Zn2SnTe4 (I-4)

This crystal was modelled from Zn2SnSe4 (I-4) by replacing Se by Te.

How was it computed?
Structure relaxed by r2SCAN in our DFT code. Relaxed separately: the hybrid HSE06 (our DFT code) and PBEsol (our DFT code).

Computing times, on virtual CPUs of a shared AMD EPYC server
Method | k-points | One run
r2SCAN (our DFT code) | 6×6×6 | 1.7 min on 1 CPU
PBEsol (our DFT code) | 6×6×6 | 57 s on 1 CPU
r2SCAN+D3(BJ) (our DFT code) | 6×6×6 | 48 s on 1 CPU
RS-DDH (VASP) | 4×4×4 | not given
HSE06 (our DFT code) | 3×3×3 | 82 s on 1 CPU
One run is the wall time to compute the 7-atom cell from scratch, at fixed geometry with those k-points, plus any analysis of its bands, orbitals and charges, which differs between methods. One run of RS-DDH (VASP) leaves out the run for its permittivity. Semilocal runs correct the energies, forces and stresses of HSE06 (our DFT code) for a coarse k-mesh, and a single run's time leaves them out.

Spin-orbit coupling is left out of the properties listed below, though the crystal holds Te. The HSE06 k-mesh is coarse, which can put its gap about 0.05 eV off.

Where are the atoms?
data_Zn2SnTe4
_symmetry_space_group_name_H-M 'I-4'
_symmetry_Int_Tables_number 82
_cell_length_a 6.081
_cell_length_b 6.081
_cell_length_c 12.219
_cell_angle_alpha 90
_cell_angle_beta 90
_cell_angle_gamma 90
loop_
_atom_site_label
_atom_site_fract_x
_atom_site_fract_y
_atom_site_fract_z
Zn1 0 0 0
Zn2 0.5 0 0.25
Te1 0.2279 0.2559 0.1368
Sn1 0 0 0.5

Zn has 4 Te at 2.66 to 2.67 Å; Sn has 4 Te at 2.78 Å.

What does the calculation predict?
Band gap (eV): r2SCAN gives 0.72, HSE06 gives 1.19, PBEsol gives 0.18
Formation energy (eV/atom): r2SCAN gives −0.386, HSE06 gives −0.415, PBEsol gives −0.255
Volume per atom (Å³): r2SCAN gives 32.28, HSE06 gives 32.42, PBEsol gives 30.82
Bulk modulus (GPa): HSE06 gives 29, PBEsol gives 33
Harmonic-mean electron mass (m_e): r2SCAN gives 0.366
Harmonic-mean hole mass (m_e): r2SCAN gives 0.22, HSE06 gives 0.24

In r2SCAN the gap is indirect; the valence edge is mainly Te p; the conduction edge is mainly Te p and Sn s. N12 in the program VASP disagrees on the harmonic-mean electron mass, giving 0.081 m_e.

What is known of its stability?
At 0 K, r2SCAN finds no imaginary vibration at the zone centre.